Relaxed structures: Al2AsSb

A uniaxial stress strained Al2AsSb along [010]. Positive strain is tensile. Indices refer to the conventional cell of the ordered crystal (Pmn21). On the cubic axes of the simpler crystal in which As and Sb aren't told apart, [010] is of the type <110>. The atoms and the rest of the lattice relaxed, so that the only stress is the imposed one.

Al2AsSb (Pmn21), relaxed in PBEsol (VASP):
{"group": "Pmn2_1", "cell": {"a": 4.191, "b": 8.399, "c": 5.896}, "sites": [["Al", "2a", 0, 0.3884, 0.0177], ["Al", "2a", 0, 0.8589, 0.9811], ["As", "2a", 0, 0.6146, 0.7493], ["Sb", "2a", 0, 0.132, 0.7519]]}

Al2AsSb (Pmn21), -1.5% uniaxial strain along [010], relaxed in PBEsol (VASP):
{"group": "Pmn2_1", "cell": {"a": 4.193, "b": 8.273, "c": 5.939}, "sites": [["Al", "2a", 0, 0.3883, 0.0189], ["Al", "2a", 0, 0.8588, 0.9822], ["As", "2a", 0, 0.6141, 0.7483], ["Sb", "2a", 0, 0.1322, 0.7505]]}

Al2AsSb (Pmn21), -3% uniaxial strain along [010], relaxed in PBEsol (VASP):
{"group": "Pmn2_1", "cell": {"a": 4.195, "b": 8.147, "c": 5.982}, "sites": [["Al", "2a", 0, 0.3883, 0.0202], ["Al", "2a", 0, 0.8586, 0.9834], ["As", "2a", 0, 0.6137, 0.7472], ["Sb", "2a", 0, 0.1324, 0.7491]]}

Al2AsSb (Pmn21), -4.5% uniaxial strain along [010], relaxed in PBEsol (VASP):
{"group": "Pmn2_1", "cell": {"a": 4.197, "b": 8.021, "c": 6.022}, "sites": [["Al", "2a", 0, 0.3882, 0.0214], ["Al", "2a", 0, 0.8584, 0.9847], ["As", "2a", 0, 0.6132, 0.7461], ["Sb", "2a", 0, 0.1325, 0.7478]]}

Al2AsSb (Pmn21), -4.5% uniaxial strain along [010], other dimensions held, relaxed in PBEsol (VASP):
{"group": "Pmn2_1", "cell": {"a": 4.191, "b": 8.021, "c": 5.896}, "sites": [["Al", "2a", 0, 0.3882, 0.0221], ["Al", "2a", 0, 0.8577, 0.9844], ["As", "2a", 0, 0.6127, 0.7452], ["Sb", "2a", 0, 0.1322, 0.7483]]}
